Relaxed structures: Cu2NF

In Cu2NF, every N atom was replaced by P or As. Each began in the structure of Cu2NF, and the atoms and the lattice relaxed within its symmetry.

Cu2NF (P-4m2), relaxed in revPBE (SIESTA):
{"group": "P-4m2", "cell": {"a": 2.962, "c": 5.7}, "sites": [["Cu", "2g", 0, 0.5, 0.7105], ["F", "1b", 0.5, 0.5, 0], ["N", "1c", 0.5, 0.5, 0.5]]}

Cu2PF (P-4m2), unstable to distortion according to a learned potential, relaxed in PBEsol (VASP) (doubtful):
{"group": "P-4m2", "cell": {"a": 2.852, "c": 6.608}, "sites": [["Cu", "2g", 0, 0.5, 0.7571], ["F", "1b", 0.5, 0.5, 0], ["P", "1c", 0.5, 0.5, 0.5]]}

Cu2PF (P-4m2), unstable to distortion according to a learned potential, relaxed in revPBE (SIESTA):
{"group": "P-4m2", "cell": {"a": 2.999, "c": 6.693}, "sites": [["Cu", "2g", 0, 0.5, 0.7554], ["F", "1b", 0.5, 0.5, 0], ["P", "1c", 0.5, 0.5, 0.5]]}

Cu2AsF (P-4m2), unstable to distortion according to a learned potential, relaxed in PBEsol (VASP):
{"group": "P-4m2", "cell": {"a": 2.942, "c": 6.764}, "sites": [["As", "1c", 0.5, 0.5, 0.5], ["Cu", "2g", 0, 0.5, 0.7703], ["F", "1b", 0.5, 0.5, 0]]}

Cu2AsF (P-4m2), unstable to distortion according to a learned potential, relaxed in revPBE (SIESTA):
{"group": "P-4m2", "cell": {"a": 3.076, "c": 6.94}, "sites": [["As", "1c", 0.5, 0.5, 0.5], ["Cu", "2g", 0, 0.5, 0.7713], ["F", "1b", 0.5, 0.5, 0]]}
